Relaxed structures: WMoC2

The amount of In in WMoC2 was varied, by putting it in place of one Mo atom in cells of 36 and 16 atoms. In each cell the atoms and the lattice relaxed.

WMoC2 (P-3m1), relaxed in LDA (GPAW):
{"group": "P-3m1", "cell": {"a": 2.872, "c": 5.656}, "sites": [["C", "2d", "1/3", "2/3", 0.7507], ["Mo", "1b", 0, 0, 0.5], ["W", "1a", 0, 0, 0]]}

In substituting for Mo in WMoC2 (P-3m1), 11.1% In, relaxed in LDA (GPAW):
{"group": "R-3m", "cell": {"a": 8.693, "c": 16.929}, "sites": [["C", "18h", 0.097, 0.5485, 0.0804], ["C", "18h", 0.1106, 0.2212, 0.7487], ["C", "18h", 0.1106, 0.2213, 0.0838], ["In", "3b", 0, 0, 0.5], ["Mo", "6c", 0, 0, 0.1665], ["Mo", "18g", 0, 0.3418, 0.5], ["W", "3a", 0, 0, 0], ["W", "6c", 0, 0, 0.3341], ["W", "18f", 0, 0.3335, 0]]}

In substituting for Mo in WMoC2 (P-3m1), 25% In, relaxed in LDA (GPAW):
{"group": "P-3m1", "cell": {"a": 5.831, "c": 5.667}, "sites": [["C", "2d", "1/3", "2/3", 0.7478], ["C", "6i", 0.1738, 0.3476, 0.2382], ["In", "1b", 0, 0, 0.5], ["Mo", "3f", 0, 0.5, 0.5], ["W", "1a", 0, 0, 0], ["W", "3e", 0, 0.5, 0]]}
